Computed properties of Ti5Ru4Al (P4/mmm)

The starting structure is a calculated one from the Alexandria database (agm006110748).

Our DFT code relaxed the cell in r2SCAN, with our DFT code's soft PAW datasets, plane waves to 500 eV, Gaussian smearing of 0.1 eV. That geometry also served for the hybrid HSE06 (our DFT code). A copy was also relaxed with PBEsol (our DFT code) and the machine-learned potential PET-MAD-S 1.6.

Computing times, on virtual CPUs of a shared AMD EPYC server
Method | k-points | One run
r2SCAN (our DFT code) | 10×10×2 | 46 s on 1 CPU
r2SCAN (VASP) | 10×10×2 | not given
PBEsol (our DFT code) | 10×10×2 | 33 s on 1 CPU
MGGAC (VASP) | 10×10×2 | not given
r2SCAN (our DFT code, second run) | 10×10×2 | 29 s on 1 CPU
HSE06 (our DFT code) | 10×10×2 | 42 s on 6 CPUs
HSEsol (our DFT code) | 10×10×2 | 38 s on 6 CPUs
PET-MAD-S 1.6 | n/a | under 1 s on 1 CPU
PBEsol+DMFT (w2dynamics) | 12×12×2 | not given
One run is the wall time to compute the 10-atom cell from scratch, at fixed geometry with those k-points, plus any analysis of its bands, orbitals and charges, which differs between methods. DMFT's k-points and times are for primitive cells, which can have fewer atoms, and one run covers its bands and all the iterations of its loop.

HSE06 tends to make a metal's bands too wide and its moments too large, so a GGA is often nearer to measurement. The density of states is a broadened average over interpolated bands, and can be 20% or more from the value at the Fermi level itself.

Formation energy (eV/atom): r2SCAN gives −0.739, PBEsol gives −0.664, PET-MAD-S 1.6 gives −0.732
Volume per atom (Å³): r2SCAN gives 14.70, PBEsol gives 14.43, PET-MAD-S 1.6 gives 14.84
Bulk modulus (GPa): PBEsol gives 198, PET-MAD-S 1.6 gives 152
Density of states at E_F (states/eV per atom): r2SCAN gives 0.49, HSE06 gives 0.41, PBEsol gives 0.50
Shear modulus (GPa): PBEsol gives 98, PET-MAD-S 1.6 gives 81
Debye temperature from elasticity (K): PBEsol gives 487, PET-MAD-S 1.6 gives 444
Highest phonon at Γ (cm⁻¹): PBEsol gives 367, PET-MAD-S 1.6 gives 338

It has no band gap in r2SCAN, and the states at the Fermi level are mainly Ti d. It has none in HSE06 or HSEsol either. Dynamical mean-field theory (PBEsol+DMFT in w2dynamics; U = 4.7 eV and J = 0.62 eV on Ru d; U = 3.7 eV and J = 0.57 eV on Ti d) describes the paramagnet at 600 K. Such results depend on U and J. The paramagnet is a Fermi liquid. It has a mass enhancement of 1.2 and no large unscreened d moment.

At 0 K, PBEsol finds no imaginary vibration at the zone centre.

The crystal is tetragonal (P4/mmm). Its primitive cell in POSCAR format:
Ti5Ru4Al
1.0
3.0826 0 0
0 3.0826 0
0 0 15.4658
Al Ti Ru
1 5 4
Direct
0.5 0.5 0.5
0 0 0
0 0 0.1966
0 0 0.8034
0 0 0.391
0 0 0.609
0.5 0.5 0.0987
0.5 0.5 0.9013
0.5 0.5 0.2968
0.5 0.5 0.7032